Relaxed structures: Zr5Te4

A uniaxial stress strained Zr5Te4 along [100]. Positive strain is tensile. The atoms and the rest of the lattice relaxed, so that the only stress is the imposed one.

Zr5Te4 (I4/m), +1% uniaxial strain along [100], relaxed in r2SCAN (VASP):
{"group": "C2/m", "cell": {"a": 15.375, "b": 3.874, "c": 10.808, "beta": 134.48}, "sites": [["Te", "4i", 0.0533, 0, 0.7717], ["Te", "4i", 0.2227, 0.5, 0.6696], ["Zr", "2a", 0, 0, 0], ["Zr", "4i", 0.1295, 0.5, 0.3214], ["Zr", "4i", 0.1901, 0.5, 0.058]]}

Zr5Te4 (I4/m), +1% uniaxial strain along [100], relaxed in PBEsol (VASP):
{"group": "C2/m", "cell": {"a": 15.192, "b": 3.796, "c": 10.687, "beta": 134.49}, "sites": [["Te", "4i", 0.0522, 0, 0.7677], ["Te", "4i", 0.2196, 0.5, 0.6678], ["Zr", "2a", 0, 0, 0], ["Zr", "4i", 0.1305, 0.5, 0.3224], ["Zr", "4i", 0.19, 0.5, 0.0574]]}

Zr5Te4 (I4/m), +2% uniaxial strain along [100], relaxed in r2SCAN (VASP):
{"group": "C2/m", "cell": {"a": 15.396, "b": 3.867, "c": 10.756, "beta": 133.98}, "sites": [["Te", "4i", 0.0537, 0, 0.7704], ["Te", "4i", 0.2252, 0.5, 0.6717], ["Zr", "2a", 0, 0, 0], ["Zr", "4i", 0.1278, 0.5, 0.3208], ["Zr", "4i", 0.1895, 0.5, 0.0563]]}

Zr5Te4 (I4/m), +2% uniaxial strain along [100], relaxed in PBEsol (VASP):
{"group": "C2/m", "cell": {"a": 15.211, "b": 3.787, "c": 10.645, "beta": 133.98}, "sites": [["Te", "4i", 0.0529, 0, 0.7669], ["Te", "4i", 0.2219, 0.5, 0.6699], ["Zr", "2a", 0, 0, 0], ["Zr", "4i", 0.1291, 0.5, 0.3223], ["Zr", "4i", 0.1893, 0.5, 0.0559]]}

Zr5Te4 (I4/m), +3% uniaxial strain along [100], relaxed in r2SCAN (VASP):
{"group": "C2/m", "cell": {"a": 15.419, "b": 3.86, "c": 10.704, "beta": 133.49}, "sites": [["Te", "4i", 0.0543, 0, 0.7693], ["Te", "4i", 0.2276, 0.5, 0.6736], ["Zr", "2a", 0, 0, 0], ["Zr", "4i", 0.126, 0.5, 0.3201], ["Zr", "4i", 0.189, 0.5, 0.0548]]}

Zr5Te4 (I4/m), +3% uniaxial strain along [100], relaxed in PBEsol (VASP):
{"group": "C2/m", "cell": {"a": 15.233, "b": 3.779, "c": 10.605, "beta": 133.48}, "sites": [["Te", "4i", 0.0535, 0, 0.7661], ["Te", "4i", 0.2243, 0.5, 0.672], ["Zr", "2a", 0, 0, 0], ["Zr", "4i", 0.1278, 0.5, 0.3222], ["Zr", "4i", 0.1887, 0.5, 0.0545]]}

Zr5Te4 (I4/m), +3% uniaxial strain along [100], other dimensions held, relaxed in r2SCAN (VASP):
{"group": "C2/m", "cell": {"a": 15.592, "b": 3.881, "c": 10.861, "beta": 134.15}, "sites": [["Te", "4i", 0.0549, 0, 0.7742], ["Te", "4i", 0.227, 0.5, 0.6717], ["Zr", "2a", 0, 0, 0], ["Zr", "4i", 0.1264, 0.5, 0.3187], ["Zr", "4i", 0.1905, 0.5, 0.0581]]}

Zr5Te4 (I4/m), +3% uniaxial strain along [100], other dimensions held, relaxed in PBEsol (VASP):
{"group": "C2/m", "cell": {"a": 15.405, "b": 3.804, "c": 10.731, "beta": 134.15}, "sites": [["Te", "4i", 0.0538, 0, 0.7702], ["Te", "4i", 0.2241, 0.5, 0.6704], ["Zr", "2a", 0, 0, 0], ["Zr", "4i", 0.1279, 0.5, 0.3206], ["Zr", "4i", 0.1903, 0.5, 0.0576]]}
